Relaxed structures: ScN

Shear strain was applied to ScN between [110] and [001]. The strain is the decrease of the right angle between them, in hundredths of a radian. Only the atoms relaxed in the strained cells.

ScN (Fm-3m), +1.12% shear strain between [110] and [001], relaxed in PBEsol (VASP):
{"group": "C2/m", "cell": {"a": 5.449, "b": 3.163, "c": 3.163, "beta": 124.84}, "sites": [["N", "2d", 0, 0.5, 0.5], ["Sc", "2a", 0, 0, 0]]}

ScN (Fm-3m), +1.12% shear strain between [110] and [001], relaxed in r2SCAN (VASP):
{"group": "C2/m", "cell": {"a": 5.494, "b": 3.189, "c": 3.189, "beta": 124.84}, "sites": [["N", "2d", 0, 0.5, 0.5], ["Sc", "2a", 0, 0, 0]]}

ScN (Fm-3m), +1.12% shear strain between [110] and [001], relaxed in PW91 (SIESTA):
{"group": "C2/m", "cell": {"a": 5.5, "b": 3.192, "c": 3.192, "beta": 124.84}, "sites": [["N", "2d", 0, 0.5, 0.5], ["Sc", "2a", 0, 0, 0]]}

ScN (Fm-3m), +2.25% shear strain between [110] and [001], relaxed in PBEsol (VASP):
{"group": "C2/m", "cell": {"a": 5.42, "b": 3.163, "c": 3.163, "beta": 124.4}, "sites": [["N", "2d", 0, 0.5, 0.5], ["Sc", "2a", 0, 0, 0]]}

ScN (Fm-3m), +2.25% shear strain between [110] and [001], relaxed in r2SCAN (VASP):
{"group": "C2/m", "cell": {"a": 5.465, "b": 3.189, "c": 3.189, "beta": 124.4}, "sites": [["N", "2d", 0, 0.5, 0.5], ["Sc", "2a", 0, 0, 0]]}

ScN (Fm-3m), +2.25% shear strain between [110] and [001], relaxed in PW91 (SIESTA):
{"group": "C2/m", "cell": {"a": 5.47, "b": 3.192, "c": 3.192, "beta": 124.4}, "sites": [["N", "2d", 0, 0.5, 0.5], ["Sc", "2a", 0, 0, 0]]}

ScN (Fm-3m), +3.38% shear strain between [110] and [001], relaxed in PBEsol (VASP):
{"group": "C2/m", "cell": {"a": 5.391, "b": 3.163, "c": 3.163, "beta": 123.97}, "sites": [["N", "2d", 0, 0.5, 0.5], ["Sc", "2a", 0, 0, 0]]}

ScN (Fm-3m), +3.38% shear strain between [110] and [001], relaxed in LDA (GPAW):
{"group": "C2/m", "cell": {"a": 5.329, "b": 3.127, "c": 3.127, "beta": 123.97}, "sites": [["N", "2d", 0, 0.5, 0.5], ["Sc", "2a", 0, 0, 0]]}

ScN (Fm-3m), +3.38% shear strain between [110] and [001], relaxed in r2SCAN (VASP):
{"group": "C2/m", "cell": {"a": 5.436, "b": 3.189, "c": 3.19, "beta": 123.97}, "sites": [["N", "2d", 0, 0.5, 0.5], ["Sc", "2a", 0, 0, 0]]}

ScN (Fm-3m), +3.38% shear strain between [110] and [001], relaxed in PW91 (SIESTA):
{"group": "C2/m", "cell": {"a": 5.441, "b": 3.192, "c": 3.193, "beta": 123.97}, "sites": [["N", "2d", 0, 0.5, 0.5], ["Sc", "2a", 0, 0, 0]]}
